Relaxed structures: Ga2AsSb

In Ga2AsSb, every As atom was replaced by N or P. Each began in the structure of Ga2AsSb, and the atoms and the lattice relaxed within its symmetry.

Ga2AsSb (Cm), relaxed in HSE06:
{"group": "Cm", "cell": {"a": 13.843, "b": 4.181, "c": 7.246, "beta": 100.04}, "sites": [["As", "2a", 0.0635, 0.5, 0.1942], ["As", "2a", 0.3101, 0, 0.4304], ["Ga", "2a", 0.0079, 0, 0.0168], ["Ga", "2a", 0.2451, 0.5, 0.2621], ["Ga", "2a", 0.2551, 0, 0.7354], ["Ga", "2a", 0.4922, 0, 0.4851], ["Sb", "2a", 0.0616, 0, 0.6834], ["Sb", "2a", 0.3145, 0.5, 0.9427]]}

Ga2NSb (Cm), relaxed in r2SCAN:
{"group": "Cm", "cell": {"a": 10.931, "b": 3.198, "c": 9.209, "beta": 97.77}, "sites": [["Ga", "2a", 0.0105, 0, 0.1401], ["Ga", "2a", 0.2512, 0.5, 0.2797], ["Ga", "2a", 0.2907, 0, 0.6053], ["Ga", "2a", 0.4895, 0, 0.4285], ["N", "2a", 0.0687, 0.5, 0.2515], ["N", "2a", 0.3097, 0, 0.3859], ["Sb", "2a", 0.039, 0, 0.6668], ["Sb", "2a", 0.2908, 0.5, 0.9922]]}

Ga2NSb (Cm), relaxed in PBEsol:
{"group": "Cm", "cell": {"a": 10.863, "b": 3.178, "c": 8.688, "beta": 97.61}, "sites": [["Ga", "2a", 0.0116, 0, 0.1208], ["Ga", "2a", 0.2521, 0.5, 0.2786], ["Ga", "2a", 0.2907, 0, 0.6243], ["Ga", "2a", 0.4909, 0, 0.4303], ["N", "2a", 0.0689, 0.5, 0.2415], ["N", "2a", 0.3097, 0, 0.3932], ["Sb", "2a", 0.0398, 0, 0.6875], ["Sb", "2a", 0.2864, 0.5, 0.9738]]}

Ga2NSb (Cm), relaxed in HSE06:
{"group": "Cm", "cell": {"a": 10.994, "b": 3.193, "c": 9.013, "beta": 98.1}, "sites": [["Ga", "2a", 0.0085, 0, 0.1365], ["Ga", "2a", 0.2504, 0.5, 0.2792], ["Ga", "2a", 0.2926, 0, 0.6129], ["Ga", "2a", 0.4889, 0, 0.429], ["N", "2a", 0.0685, 0.5, 0.2481], ["N", "2a", 0.3101, 0, 0.3867], ["Sb", "2a", 0.0406, 0, 0.6732], ["Sb", "2a", 0.2904, 0.5, 0.9844]]}

Ga2PSb (Cm), relaxed in r2SCAN:
{"group": "Cm", "cell": {"a": 13.529, "b": 4.091, "c": 7.104, "beta": 100.01}, "sites": [["Ga", "2a", 0.0121, 0, 0.0264], ["Ga", "2a", 0.2427, 0.5, 0.2679], ["Ga", "2a", 0.2577, 0, 0.7269], ["Ga", "2a", 0.4881, 0, 0.4772], ["P", "2a", 0.0642, 0.5, 0.1983], ["P", "2a", 0.3089, 0, 0.4264], ["Sb", "2a", 0.0609, 0, 0.6823], ["Sb", "2a", 0.3154, 0.5, 0.9446]]}

Ga2PSb (Cm), held on the lattice of Ga2AsSb, relaxed in r2SCAN:
{"group": "Cm", "cell": {"a": 13.815, "b": 4.176, "c": 7.231, "beta": 100.07}, "sites": [["Ga", "2a", 0.0114, 0, 0.0257], ["Ga", "2a", 0.2428, 0.5, 0.2676], ["Ga", "2a", 0.2574, 0, 0.7273], ["Ga", "2a", 0.4885, 0, 0.4778], ["P", "2a", 0.0643, 0.5, 0.1984], ["P", "2a", 0.3092, 0, 0.4277], ["Sb", "2a", 0.061, 0, 0.6817], ["Sb", "2a", 0.3154, 0.5, 0.9438]]}

Ga2PSb (Cm), held on the lattice of Ga2AsSb, relaxed in PBEsol:
{"group": "Cm", "cell": {"a": 13.781, "b": 4.165, "c": 7.214, "beta": 100.08}, "sites": [["Ga", "2a", 0.0116, 0, 0.0261], ["Ga", "2a", 0.2427, 0.5, 0.268], ["Ga", "2a", 0.2576, 0, 0.7269], ["Ga", "2a", 0.4883, 0, 0.4774], ["P", "2a", 0.0642, 0.5, 0.1985], ["P", "2a", 0.3092, 0, 0.427], ["Sb", "2a", 0.0611, 0, 0.6818], ["Sb", "2a", 0.3153, 0.5, 0.9442]]}

Ga2PSb (Cm), held on the lattice of Ga2AsSb, relaxed in HSE06:
{"group": "Cm", "cell": {"a": 13.841, "b": 4.183, "c": 7.244, "beta": 100.06}, "sites": [["Ga", "2a", 0.0112, 0, 0.0252], ["Ga", "2a", 0.2428, 0.5, 0.2675], ["Ga", "2a", 0.2574, 0, 0.7277], ["Ga", "2a", 0.4887, 0, 0.478], ["P", "2a", 0.0642, 0.5, 0.198], ["P", "2a", 0.3092, 0, 0.4278], ["Sb", "2a", 0.0611, 0, 0.6818], ["Sb", "2a", 0.3153, 0.5, 0.944]]}
